Computed properties of Au2HPS4 (P1)

Au2HPS4 was modelled from Ag2HPS4 (P1) by replacing Ag by Au.

Our DFT code relaxed the cell in PBEsol, with our DFT code's soft PAW datasets, plane waves to 420 eV, Gaussian smearing of 0.02 eV. That geometry also served for the hybrid HSE06 (our DFT code). A copy was also relaxed with the machine-learned potential PET-MAD-S 1.6.

Computing times, on virtual CPUs of a shared AMD EPYC server
Method | k-points | One run
PBEsol (our DFT code) | 5×5×5 | 62 s on 1 CPU
r2SCAN (our DFT code) | 5×5×5 | 52 s on 1 CPU
TASK (VASP) | 5×5×5 | not given
HSE06 (our DFT code) | 3×3×3 | 48 s on 1 CPU
sX-LDA (VASP) | 3×3×3 | not given
PET-MAD-S 1.6 | n/a | 1 s on 1 CPU
One run is the wall time to compute the 8-atom cell from scratch, at fixed geometry with those k-points, plus any analysis of its bands, orbitals and charges, which differs between methods.

An atom moved by 1.2 Å as the cell relaxed, so its bonds may not be those that it was built with. The cell's proportions changed by 34% as it relaxed. The formation energy's elemental references include orthorhombic P and the S8 molecule.

The crystal is triclinic (P1). Its primitive cell in POSCAR format:
Au2HPS4
1.0
5.8614 0.372 0.2444
-0.1334 6.3837 -0.3224
-2.6412 -3.4771 4.6878
H P S Au
1 1 4 2
Direct
0.5234 0.4315 0.748
0.7453 0.2351 0.4393
0.081 0.2057 0.694
0.4526 0.9018 0.1795
0.6435 0.5695 0.7023
0.799 0.3163 0.1803
0.1092 0.0854 0.1072
0.9669 0.7621 0.4733

Band gap (eV): PBEsol gives 1.67, HSE06 gives 2.69
Formation energy (eV/atom): PBEsol gives −0.106, PET-MAD-S 1.6 gives −0.170
Volume per atom (Å³): PBEsol gives 21.70, PET-MAD-S 1.6 gives 24.37
Mean static permittivity: PBEsol gives 7.7
Bulk modulus (GPa): PBEsol gives 8, PET-MAD-S 1.6 gives 6
Harmonic-mean electron mass (m_e): PBEsol gives 0.809

In PBEsol the valence edge is mainly S p and Au d.

At 0 K, PBEsol finds no imaginary vibration at the zone centre, though PET-MAD-S 1.6 finds a vibration that is very soft or unstable.